Relaxed structures: GaAl2N3

Shear strain was applied to GaAl2N3 between [0001] and [1-100]. The strain is the decrease of the right angle between them, in hundredths of a radian. Indices refer to the conventional cell of the ordered crystal (P-3m1). On the cubic axes of the simpler crystal in which Al and Ga aren't told apart, [0001] is of the type <111> and [1-100] is of the type <211>. Only the atoms relaxed in the strained cells.

GaAl2N3 (P-3m1), relaxed in r2SCAN (VASP):
{"group": "P-3m1", "cell": {"a": 2.898, "c": 7.107}, "sites": [["Al", "2d", "1/3", "2/3", 0.8365], ["Ga", "1b", 0, 0, 0.5], ["N", "1a", 0, 0, 0], ["N", "2d", "1/3", "2/3", 0.3243]]}

GaAl2N3 (P-3m1), relaxed in LDA (GPAW):
{"group": "P-3m1", "cell": {"a": 2.889, "c": 7.084}, "sites": [["Al", "2d", "1/3", "2/3", 0.8367], ["Ga", "1b", 0, 0, 0.5], ["N", "1a", 0, 0, 0], ["N", "2d", "1/3", "2/3", 0.3234]]}

GaAl2N3 (P-3m1), relaxed in rMS-RPBEl (VASP):
{"group": "P-3m1", "cell": {"a": 2.922, "c": 7.164}, "sites": [["Al", "2d", "1/3", "2/3", 0.8364], ["Ga", "1b", 0, 0, 0.5], ["N", "1a", 0, 0, 0], ["N", "2d", "1/3", "2/3", 0.3241]]}

GaAl2N3 (P-3m1), +1.2% shear strain between [0001] and [1-100], relaxed in r2SCAN (VASP):
{"group": "C2/m", "cell": {"a": 5.02, "b": 2.898, "c": 7.107, "beta": 90.69}, "sites": [["Al", "4i", 0.1665, 0.5, 0.8365], ["Ga", "2c", 0, 0, 0.5], ["N", "2a", 0, 0, 0], ["N", "4i", 0.1676, 0.5, 0.3243]]}

GaAl2N3 (P-3m1), +1.2% shear strain between [0001] and [1-100], relaxed in PBEsol (VASP):
{"group": "C2/m", "cell": {"a": 5.029, "b": 2.903, "c": 7.116, "beta": 90.69}, "sites": [["Al", "4i", 0.1664, 0.5, 0.8363], ["Ga", "2c", 0, 0, 0.5], ["N", "2a", 0, 0, 0], ["N", "4i", 0.1678, 0.5, 0.3247]]}

GaAl2N3 (P-3m1), +1.2% shear strain between [0001] and [1-100], relaxed in LDA (GPAW):
{"group": "C2/m", "cell": {"a": 5.004, "b": 2.889, "c": 7.085, "beta": 90.69}, "sites": [["Al", "4i", 0.1667, 0.5, 0.8367], ["Ga", "2c", 0, 0, 0.5], ["N", "2a", 0, 0, 0], ["N", "4i", 0.1671, 0.5, 0.3234]]}

GaAl2N3 (P-3m1), +1.2% shear strain between [0001] and [1-100], relaxed in rMS-RPBEl (VASP):
{"group": "C2/m", "cell": {"a": 5.061, "b": 2.922, "c": 7.164, "beta": 90.69}, "sites": [["Al", "4i", 0.1664, 0.5, 0.8364], ["Ga", "2c", 0, 0, 0.5], ["N", "2a", 0, 0, 0], ["N", "4i", 0.1681, 0.5, 0.3241]]}

GaAl2N3 (P-3m1), +2.4% shear strain between [0001] and [1-100], relaxed in r2SCAN (VASP):
{"group": "C2/m", "cell": {"a": 5.021, "b": 2.898, "c": 7.107, "beta": 91.38}, "sites": [["Al", "4i", 0.1663, 0.5, 0.8365], ["Ga", "2c", 0, 0, 0.5], ["N", "2a", 0, 0, 0], ["N", "4i", 0.1685, 0.5, 0.3243]]}

GaAl2N3 (P-3m1), +2.4% shear strain between [0001] and [1-100], relaxed in PBEsol (VASP):
{"group": "C2/m", "cell": {"a": 5.029, "b": 2.903, "c": 7.117, "beta": 91.38}, "sites": [["Al", "4i", 0.1661, 0.5, 0.8363], ["Ga", "2c", 0, 0, 0.5], ["N", "2a", 0, 0, 0], ["N", "4i", 0.1689, 0.5, 0.3246]]}

GaAl2N3 (P-3m1), +2.4% shear strain between [0001] and [1-100], relaxed in LDA (GPAW):
{"group": "C2/m", "cell": {"a": 5.004, "b": 2.889, "c": 7.085, "beta": 91.38}, "sites": [["Al", "4i", 0.1667, 0.5, 0.8367], ["Ga", "2c", 0, 0, 0.5], ["N", "2a", 0, 0, 0], ["N", "4i", 0.1676, 0.5, 0.3234]]}

GaAl2N3 (P-3m1), +2.4% shear strain between [0001] and [1-100], relaxed in rMS-RPBEl (VASP):
{"group": "C2/m", "cell": {"a": 5.061, "b": 2.922, "c": 7.164, "beta": 91.38}, "sites": [["Al", "4i", 0.166, 0.5, 0.8364], ["Ga", "2c", 0, 0, 0.5], ["N", "2a", 0, 0, 0], ["N", "4i", 0.1696, 0.5, 0.324]]}

GaAl2N3 (P-3m1), +3.6% shear strain between [0001] and [1-100], relaxed in r2SCAN (VASP):
{"group": "C2/m", "cell": {"a": 5.021, "b": 2.898, "c": 7.108, "beta": 92.06}, "sites": [["Al", "4i", 0.166, 0.5, 0.8365], ["Ga", "2c", 0, 0, 0.5], ["N", "2a", 0, 0, 0], ["N", "4i", 0.1695, 0.5, 0.3242]]}

GaAl2N3 (P-3m1), +3.6% shear strain between [0001] and [1-100], relaxed in PBEsol (VASP):
{"group": "C2/m", "cell": {"a": 5.03, "b": 2.903, "c": 7.117, "beta": 92.06}, "sites": [["Al", "4i", 0.1658, 0.5, 0.8363], ["Ga", "2c", 0, 0, 0.5], ["N", "2a", 0, 0, 0], ["N", "4i", 0.1701, 0.5, 0.3245]]}

GaAl2N3 (P-3m1), +3.6% shear strain between [0001] and [1-100], relaxed in LDA (GPAW):
{"group": "C2/m", "cell": {"a": 5.004, "b": 2.889, "c": 7.086, "beta": 92.06}, "sites": [["Al", "4i", 0.1667, 0.5, 0.8367], ["Ga", "2c", 0, 0, 0.5], ["N", "2a", 0, 0, 0], ["N", "4i", 0.1681, 0.5, 0.3233]]}

GaAl2N3 (P-3m1), +3.6% shear strain between [0001] and [1-100], relaxed in rMS-RPBEl (VASP):
{"group": "C2/m", "cell": {"a": 5.062, "b": 2.922, "c": 7.165, "beta": 92.06}, "sites": [["Al", "4i", 0.1655, 0.5, 0.8364], ["Ga", "2c", 0, 0, 0.5], ["N", "2a", 0, 0, 0], ["N", "4i", 0.1713, 0.5, 0.3239]]}
